Relaxed structures: In2GeSiO7

In In2GeSiO7, every In atom was replaced by Al, Sc, Ga or Y. Each began in the structure of In2GeSiO7, and the atoms and the lattice relaxed within its symmetry.

Ga2GeSiO7 (Cm), held on the lattice of In2GeSiO7, relaxed in PBE:
{"group": "Cm", "cell": {"a": 6.719, "b": 8.858, "c": 4.888, "beta": 102.58}, "sites": [["Ga", "4b", 0.0311, 0.3067, 0.9896], ["Ge", "2a", 0.2566, 0.5, 0.5955], ["O", "2a", 0.0132, 0, 0.5583], ["O", "2a", 0.1034, 0.5, 0.2316], ["O", "2a", 0.4176, 0, 0.6863], ["O", "4b", 0.2035, 0.1564, 0.2164], ["O", "4b", 0.2665, 0.3263, 0.8047], ["Si", "2a", 0.2071, 0, 0.4071]]}
